Relaxed structures: Y3TlC

In Y3TlC, one Tl atom in 8 was replaced by Ga, Ge or In. All runs used one cell of 40 atoms, in which the atoms and the lattice relaxed.

Ga substituting for Tl in Y3TlC (Pm-3m), 1 in 8, relaxed in PBEsol (VASP):
{"group": "Pm-3m", "cell": {"a": 9.71}, "sites": [["C", "8g", 0.2498, 0.2498, 0.2498], ["Ga", "1a", 0, 0, 0], ["Tl", "1b", 0.5, 0.5, 0.5], ["Tl", "3c", 0, 0.5, 0.5], ["Tl", "3d", 0, 0, 0.5], ["Y", "12i", 0, 0.2485, 0.2485], ["Y", "12j", 0.2496, 0.2496, 0.5]]}

Ge substituting for Tl in Y3TlC (Pm-3m), 1 in 8, spin-polarized, relaxed in PBEsol (VASP):
{"group": "Pm-3m", "cell": {"a": 9.698}, "sites": [["C", "8g", 0.2495, 0.2495, 0.2495], ["Ge", "1a", 0, 0, 0], ["Tl", "1b", 0.5, 0.5, 0.5], ["Tl", "3c", 0, 0.5, 0.5], ["Tl", "3d", 0, 0, 0.5], ["Y", "12i", 0, 0.2489, 0.2489], ["Y", "12j", 0.2495, 0.2495, 0.5]]}

In substituting for Tl in Y3TlC (Pm-3m), 1 in 8, relaxed in PBEsol (VASP):
{"group": "Pm-3m", "cell": {"a": 9.725}, "sites": [["C", "8g", 0.25, 0.25, 0.25], ["In", "1a", 0, 0, 0], ["Tl", "1b", 0.5, 0.5, 0.5], ["Tl", "3c", 0, 0.5, 0.5], ["Tl", "3d", 0, 0, 0.5], ["Y", "12i", 0, 0.25, 0.25], ["Y", "12j", 0.25, 0.25, 0.5]]}
